Relaxed structures: Mg2SnZnO4

In Mg2SnZnO4, one Sn atom in 4 was replaced by Al, Ga or Bi. All runs used one cell of 32 atoms, in which the atoms and the lattice relaxed.

Mg2SnZnO4 (Pm), relaxed in PBEsol:
{"group": "Pm", "cell": {"a": 5.439, "b": 3.337, "c": 5.933, "beta": 93.77}, "sites": [["Mg", "1a", 0.5112, 0, 0.6369], ["Mg", "1b", 0.4679, 0.5, 0.1575], ["O", "1a", 0.3591, 0, 0.3215], ["O", "1a", 0.8819, 0, 0.6393], ["O", "1b", 0.5449, 0.5, 0.8237], ["O", "1b", 0.8317, 0.5, 0.225], ["Sn", "1b", 0.9511, 0.5, 0.8646], ["Zn", "1a", 0.9962, 0, 0.3316]]}

Mg2SnZnO4 (Pm), relaxed in r2SCAN+D3(BJ)-ATM:
{"group": "Pm", "cell": {"a": 5.44, "b": 3.322, "c": 5.907, "beta": 93.93}, "sites": [["Mg", "1a", 0.513, 0, 0.6361], ["Mg", "1b", 0.4666, 0.5, 0.156], ["O", "1a", 0.3589, 0, 0.3218], ["O", "1a", 0.8819, 0, 0.6407], ["O", "1b", 0.5484, 0.5, 0.8227], ["O", "1b", 0.829, 0.5, 0.2251], ["Sn", "1b", 0.9506, 0.5, 0.8652], ["Zn", "1a", 0.9956, 0, 0.3324]]}

Al substituting for Sn in Mg2SnZnO4 (Pm), 1 in 4, relaxed in r2SCAN:
32
Lattice="-5.366 0 -5.6833 5.3799 0 -5.6811 5.373 -6.6941 0.0011" pbc="T T T"
O 4.43 -5.021 -10.473
Zn 5.381 -6.596 -9.583
O 2.045 -3.306 -9.431
Mg 2.858 -6.651 -7.614
Mg 7.726 -6.652 -7.592
O 4.975 -6.565 -7.613
O 4.975 -3.476 -7.613
Mg 2.858 -3.39 -7.614
Sn 0.104 -5.021 -6.715
O 3.185 -5.021 -6.58
Al 5.116 -5.021 -6.617
O 7.036 -5.021 -6.607
Sn -0.295 -1.872 -6.606
O -2.426 -1.68 -6.636
O 2.947 -1.667 -6.635
Sn 5.078 -1.475 -6.605
O 4.993 -5.021 -4.773
Mg 7.767 -5.021 -4.733
Mg 2.645 -1.716 -4.653
Mg -2.728 -1.631 -4.654
Mg 2.884 -5.021 -4.637
O -0.746 -1.655 -4.43
O 4.627 -1.692 -4.429
O 1.987 -6.636 -3.869
Zn 0.001 -3.445 -3.902
O 1.987 -3.406 -3.869
Zn 5.423 -3.345 -3.727
Zn 0.05 -0.002 -3.728
O 2.038 -0.041 -3.749
O 4.306 -6.39 -2.107
O 4.306 -3.652 -2.107
Mg 2.346 -3.389 -1.911

Al substituting for Sn in Mg2SnZnO4 (Pm), 1 in 4, relaxed in PBEsol:
32
Lattice="-5.3365 0 -5.7011 5.3515 0 -5.7 5.344 -6.7087 0.0005" pbc="T T T"
O 4.414 -5.031 -10.491
Zn 5.35 -6.609 -9.615
O 2.029 -3.311 -9.456
Mg 2.853 -6.675 -7.644
Mg 7.665 -6.664 -7.62
O 4.978 -6.591 -7.633
O 4.978 -3.472 -7.633
Mg 2.853 -3.388 -7.644
Sn 0.118 -5.031 -6.731
O -2.433 -1.69 -6.658
O 2.911 -1.664 -6.658
O 3.169 -5.031 -6.614
Al 5.103 -5.031 -6.638
O 7.011 -5.031 -6.622
Sn -0.285 -1.89 -6.622
Sn 5.059 -1.464 -6.622
O 4.968 -5.031 -4.786
Mg 2.875 -5.031 -4.657
Mg 7.715 -5.031 -4.739
Mg 2.619 -1.719 -4.671
Mg -2.725 -1.635 -4.672
O -0.737 -1.662 -4.442
O 4.607 -1.692 -4.441
O 1.975 -6.646 -3.89
Zn -0.002 -3.454 -3.915
O 1.975 -3.417 -3.89
O 2.021 -0.043 -3.755
Zn 5.388 -3.35 -3.739
Zn 0.044 -0.004 -3.739
O 4.282 -6.4 -2.124
O 4.282 -3.663 -2.124
Mg 2.314 -3.399 -1.92

Al substituting for Sn in Mg2SnZnO4 (Pm), 1 in 4, relaxed in r2SCAN+D3(BJ)-ATM:
32
Lattice="-5.3464 0 -5.6643 5.3617 0 -5.6635 5.3541 -6.6773 0.0004" pbc="T T T"
O 4.41 -5.008 -10.438
Zn 5.362 -6.578 -9.555
O 2.04 -3.297 -9.4
Mg 2.848 -6.636 -7.587
O 4.958 -6.55 -7.59
Mg 7.695 -6.637 -7.568
O 4.958 -3.466 -7.59
Mg 2.848 -3.38 -7.587
Sn 0.111 -5.008 -6.69
O 3.174 -5.008 -6.557
Al 5.099 -5.008 -6.596
O 7.014 -5.008 -6.588
Sn -0.287 -1.872 -6.585
O -2.415 -1.679 -6.615
O 2.939 -1.659 -6.614
Sn 5.067 -1.467 -6.585
O 4.982 -5.008 -4.756
Mg 7.736 -5.008 -4.719
Mg 2.88 -5.008 -4.617
Mg 2.634 -1.712 -4.64
Mg -2.72 -1.627 -4.641
O -0.743 -1.653 -4.416
O 4.611 -1.686 -4.415
O 1.98 -6.618 -3.858
Zn 0.001 -3.438 -3.892
O 1.98 -3.398 -3.858
Zn 5.406 -3.334 -3.715
Zn 0.052 -0.005 -3.715
O 2.033 -0.041 -3.736
O 4.288 -6.371 -2.104
O 4.288 -3.645 -2.104
Mg 2.333 -3.379 -1.904

Ga substituting for Sn in Mg2SnZnO4 (Pm), 1 in 4, relaxed in r2SCAN:
32
Lattice="-5.3632 0 -5.7701 5.5704 0 -5.9494 5.4668 -6.6491 -0.0897" pbc="T T T"
O 4.707 -4.987 -10.415
Zn 5.653 -6.596 -9.833
O 2.17 -3.29 -9.819
Mg 8.3 -6.627 -8.052
Mg 2.949 -3.294 -7.992
O 5.025 -6.562 -7.929
O 5.025 -3.412 -7.929
Mg -2.518 -0.03 -7.903
O 2.996 -4.987 -6.962
Ga 4.971 -4.987 -6.872
O 8.424 -4.987 -6.936
O 3.161 -1.647 -6.906
O -2.306 -1.678 -6.816
Sn 5.329 -1.574 -6.789
Sn -0.22 -4.987 -6.722
Sn -0.138 -1.751 -6.699
Mg 2.724 -4.987 -4.961
O 4.834 -4.987 -4.968
Mg 8.132 -4.987 -4.971
Mg 2.729 -1.675 -4.928
Mg -2.738 -1.65 -4.838
O 4.703 -1.62 -4.633
O -0.764 -1.704 -4.544
Zn 5.552 -3.317 -4.069
O 2.073 -6.628 -3.992
O 2.073 -3.345 -3.992
Zn 0.086 -0.008 -3.98
O 2.067 -0.035 -3.959
Zn 0.083 -3.377 -3.884
O 4.702 -6.549 -2.329
O 4.702 -3.425 -2.329
Mg 2.729 -3.347 -2.103

Ga substituting for Sn in Mg2SnZnO4 (Pm), 1 in 4, relaxed in PBEsol:
32
Lattice="-5.3186 0 -5.792 5.5147 0 -5.9633 5.4166 -6.6737 -0.0856" pbc="T T T"
O 4.65 -5.005 -10.429
Zn 5.592 -6.616 -9.87
O 2.147 -3.296 -9.844
Mg 8.173 -6.649 -8.065
Mg 2.929 -3.306 -8.018
O 5.033 -6.592 -7.935
O 5.033 -3.418 -7.935
Mg -2.487 -0.031 -7.933
O 2.966 -5.005 -6.985
Ga 4.948 -5.005 -6.898
O 8.291 -5.005 -6.943
O 3.1 -1.655 -6.925
O -2.317 -1.682 -6.839
Sn 5.283 -1.55 -6.801
Sn -0.227 -5.005 -6.743
Sn -0.134 -1.787 -6.716
Mg 2.715 -5.005 -4.972
O 4.838 -5.005 -4.995
Mg 8.026 -5.005 -4.973
Mg -2.726 -1.651 -4.853
Mg 2.69 -1.685 -4.938
O -0.753 -1.714 -4.554
O 4.664 -1.623 -4.64
Zn 5.494 -3.321 -4.073
O 2.055 -6.646 -4.013
O 2.055 -3.365 -4.013
Zn 0.078 -0.016 -3.988
O 2.049 -0.041 -3.966
Zn 0.077 -3.394 -3.906
O 4.638 -6.563 -2.345
O 4.638 -3.448 -2.345
Mg 2.658 -3.362 -2.102

Ga substituting for Sn in Mg2SnZnO4 (Pm), 1 in 4, relaxed in r2SCAN+D3(BJ)-ATM:
32
Lattice="-5.2993 0 -5.7355 5.5605 0 -5.9661 5.4299 -6.627 -0.1153" pbc="T T T"
O 4.699 -4.97 -10.395
Zn 5.656 -6.577 -9.838
O 2.19 -3.278 -9.832
Mg 8.297 -6.605 -8.094
Mg 2.991 -3.287 -8.026
O 5.061 -6.546 -7.928
O 5.061 -3.394 -7.928
Mg -2.438 -0.027 -7.91
O 3.019 -4.97 -6.994
O 8.412 -4.97 -6.978
Ga 5 -4.97 -6.864
O 3.172 -1.648 -6.929
O -2.258 -1.666 -6.813
Sn 5.334 -1.576 -6.77
Sn -0.171 -4.97 -6.67
Sn -0.096 -1.738 -6.655
Mg 2.7 -4.97 -4.999
O 4.792 -4.97 -4.958
Mg 8.071 -4.97 -5.023
Mg 2.701 -1.671 -4.959
Mg -2.729 -1.642 -4.844
O 4.662 -1.615 -4.627
O -0.768 -1.699 -4.511
Zn 5.517 -3.306 -4.078
O 2.076 -6.603 -4.004
O 2.076 -3.337 -4.004
Zn 0.087 -0.007 -3.962
O 2.059 -0.035 -3.981
Zn 0.096 -3.364 -3.872
O 4.718 -6.533 -2.315
O 4.718 -3.408 -2.315
Mg 2.737 -3.336 -2.128

Ga substituting for Sn in Mg2SnZnO4 (Pm), 1 in 4, relaxed in HSE06:
32
Lattice="-5.4011 0 -5.7957 5.5699 0 -5.9387 5.4855 -6.6556 -0.0715" pbc="T T T"
O 4.71 -4.992 -10.43
Zn 5.64 -6.603 -9.827
O 2.156 -3.294 -9.811
Mg 8.302 -6.633 -8.027
Mg 2.913 -3.293 -7.972
O 4.996 -6.563 -7.917
O 4.996 -3.42 -7.917
Mg -2.573 -0.034 -7.9
O 2.964 -4.992 -6.943
Ga 4.922 -4.992 -6.881
O 8.435 -4.992 -6.909
O 3.149 -1.644 -6.893
Sn -0.255 -4.992 -6.762
O -2.337 -1.684 -6.822
Sn 5.31 -1.57 -6.796
Sn -0.176 -1.758 -6.724
O 4.853 -4.992 -4.991
Mg 2.727 -4.992 -4.937
Mg 8.174 -4.992 -4.936
Mg 2.743 -1.674 -4.908
Mg -2.742 -1.653 -4.837
O -0.762 -1.705 -4.578
O 4.723 -1.623 -4.649
Zn 5.569 -3.321 -4.065
O 2.069 -6.637 -3.98
O 2.069 -3.346 -3.98
Zn 0.084 -0.006 -3.994
Zn 0.07 -3.38 -3.888
O 2.071 -0.034 -3.944
O 4.694 -6.553 -2.337
O 4.694 -3.43 -2.337
Mg 2.733 -3.35 -2.088

Bi substituting for Sn in Mg2SnZnO4 (Pm), 1 in 4, relaxed in r2SCAN:
32
Lattice="-5.5621 0 -5.8875 5.6275 0 -5.9294 5.5948 -6.5372 -0.0209" pbc="T T T"
O 4.869 -4.903 -10.994
Zn 5.704 -6.526 -10.026
O 2.1 -3.278 -9.84
O 4.78 -6.486 -8.356
O 4.78 -3.319 -8.356
Mg 2.849 -6.493 -7.955
Mg 2.849 -3.313 -7.955
Mg 2.755 0.001 -7.904
Sn 0.129 -4.903 -6.983
O 7.974 -4.903 -6.899
O 3.103 -1.677 -6.853
Sn 5.282 -1.721 -6.894
Sn -0.313 -1.548 -6.873
O 3.129 -4.903 -6.756
O -2.492 -1.591 -6.832
Bi 5.413 -4.903 -6.722
Mg 8.392 -4.903 -4.955
Mg 2.801 -1.64 -4.864
Mg 2.857 -4.903 -4.779
Mg -2.794 -1.628 -4.843
O 4.804 -1.669 -4.716
O -0.791 -1.599 -4.695
O 4.828 -4.903 -4.501
Zn 0.077 -3.28 -4.096
O 7.662 -6.527 -3.953
O 2.064 -3.264 -3.927
Zn 5.664 -3.232 -3.887
O -3.531 -0.005 -3.906
Zn 0.069 -0.037 -3.866
O 4.703 -6.433 -2.125
O 4.703 -3.373 -2.125
Mg 2.723 -3.269 -1.995

Bi substituting for Sn in Mg2SnZnO4 (Pm), 1 in 4, relaxed in PBEsol:
32
Lattice="-5.5026 0 -5.8817 5.6199 0 -5.9732 5.5613 -6.5504 -0.0458" pbc="T T T"
O 4.872 -4.913 -11.014
Zn 5.71 -6.539 -10.078
O 2.126 -3.285 -9.888
O 4.828 -6.503 -8.382
O 4.828 -3.322 -8.382
Mg 2.879 -6.522 -8.01
Mg 8.342 -6.541 -8.007
Mg 2.879 -3.304 -8.01
Sn 0.187 -4.913 -6.954
O 7.935 -4.913 -6.968
O 3.101 -1.667 -6.901
Sn 5.305 -1.71 -6.906
O -2.46 -1.608 -6.855
Sn -0.256 -1.565 -6.86
O 3.107 -4.913 -6.826
Bi 5.422 -4.913 -6.767
Mg 8.343 -4.913 -5.01
Mg -2.78 -1.632 -4.864
Mg 2.781 -1.643 -4.91
Mg 2.839 -4.913 -4.838
O 4.786 -1.671 -4.733
O -0.776 -1.604 -4.687
O 4.807 -4.913 -4.542
Zn 0.09 -3.286 -4.105
O 7.629 -6.54 -4.007
O 2.068 -3.272 -3.962
Zn 5.639 -3.246 -3.921
O -3.493 -0.003 -3.917
Zn 0.077 -0.029 -3.875
O 4.712 -6.443 -2.149
O 4.712 -3.382 -2.149
Mg 2.722 -3.284 -2.034

Bi substituting for Sn in Mg2SnZnO4 (Pm), 1 in 4, relaxed in r2SCAN+D3(BJ)-ATM:
32
Lattice="-5.5574 0 -5.8812 5.5951 0 -5.8969 5.5762 -6.516 -0.0078" pbc="T T T"
O 4.839 -4.887 -10.961
Zn 5.668 -6.502 -9.988
O 2.075 -3.268 -9.798
O 4.727 -6.462 -8.331
O 4.727 -3.312 -8.331
Mg 2.803 -6.469 -7.909
Mg 2.803 -3.305 -7.909
Mg 2.716 -0.005 -7.859
Sn 0.115 -4.887 -6.982
Sn 5.252 -1.722 -6.876
Sn -0.324 -1.536 -6.868
O 7.932 -4.887 -6.847
O 3.073 -1.675 -6.814
O -2.503 -1.583 -6.806
O 3.097 -4.887 -6.71
Bi 5.38 -4.887 -6.697
Mg 8.361 -4.887 -4.912
Mg -2.788 -1.624 -4.824
Mg 2.788 -1.634 -4.832
Mg 2.844 -4.887 -4.741
O 4.789 -1.663 -4.702
O -0.787 -1.595 -4.694
O 4.812 -4.887 -4.477
Zn 0.073 -3.272 -4.091
O 7.632 -6.506 -3.917
O 2.05 -3.252 -3.899
Zn 5.644 -3.218 -3.866
O -3.526 -0.006 -3.891
Zn 0.068 -0.04 -3.858
O 4.673 -6.417 -2.111
O 4.673 -3.357 -2.111
Mg 2.697 -3.253 -1.97

Bi substituting for Sn in Mg2SnZnO4 (Pm), 1 in 4, relaxed in HSE06:
32
Lattice="-5.5802 0 -5.9125 5.6141 0 -5.9246 5.5971 -6.5445 -0.0061" pbc="T T T"
O 4.854 -4.908 -11.014
Zn 5.68 -6.536 -10.025
O 2.08 -3.281 -9.846
O 4.747 -6.495 -8.356
O 4.747 -3.322 -8.356
Mg 2.82 -6.502 -7.953
Mg 2.82 -3.315 -7.953
Mg 8.331 -6.54 -7.904
Sn 0.101 -4.908 -7.008
O 7.958 -4.908 -6.88
Sn 5.251 -1.723 -6.905
Sn -0.346 -1.55 -6.899
O 3.118 -4.908 -6.75
O 3.086 -1.677 -6.849
O -2.512 -1.595 -6.843
Bi 5.376 -4.908 -6.738
Mg 8.385 -4.908 -4.941
Mg 2.801 -1.642 -4.854
Mg 2.854 -4.908 -4.77
Mg -2.796 -1.63 -4.848
O 4.806 -1.671 -4.729
O -0.791 -1.601 -4.723
O 4.829 -4.908 -4.521
Zn 0.066 -3.281 -4.101
O 7.66 -6.535 -3.934
O 2.059 -3.268 -3.919
Zn 5.657 -3.238 -3.886
O -3.538 -0.005 -3.913
Zn 0.06 -0.034 -3.88
O 4.697 -6.439 -2.113
O 4.697 -3.378 -2.113
Mg 2.716 -3.276 -1.98
